Hexagonal Na6SiS from first principles

This crystal was modelled from Na6CSe (P-6m2; itself made from Na3Sb by substitution) by replacing Se by S, then replacing C by Si.

We optimised the atoms and lattice with plane-wave PBEsol in GPAW, keeping the symmetry. For comparison we relaxed it with the machine-learned potential PET-OMat-S.

Computing times, on virtual CPUs of a shared server
Method | k-points | One run
PBEsol (GPAW) | 10×10×5 | 3.2 min on 2 CPUs
PET-OMat-S | n/a | under 1 s on 1 CPU
One run is the wall time to compute the 8-atom cell from scratch, at fixed geometry with those k-points, plus any analysis of its bands, orbitals and charges, which differs between methods.

A machine-learned potential finds that this structure, once disturbed, distorts and gains at least 36 meV per atom. The density of states is a broadened average over interpolated bands, and can be 20% or more from the value at the Fermi level itself. The formation energy's elemental references include the S8 molecule.

The crystal is hexagonal (P-6m2). Its primitive cell in POSCAR format:
Na6SiS
1.0
5.0701 0 0
-2.5351 4.3908 0
0 0 8.9704
Si Na S
1 6 1
Direct
0.3333 0.6667 0
0.3333 0.6667 0.6816
0.6667 0.3333 0.1654
0 0 0
0 0 0.5
0.3333 0.6667 0.3184
0.6667 0.3333 0.8346
0.6667 0.3333 0.5

At 0 K, PET-OMat-S finds it unstable, with imaginary vibration in a supercell of 32 atoms (down to 52i cm⁻¹).

Method | Formation energy (eV/atom) | Volume per atom (Å³) | Bulk modulus (GPa) | Density of states at E_F (states/eV per atom)
PBEsol | −0.272 | 24.96 | n/a | 0.27
PET-OMat-S | −0.276 | 25.67 | 19 | n/a

It has no band gap in PBEsol. Local-orbital optB88-vdW in the program CP2K has no result, as its relaxation didn't settle in 14 steps.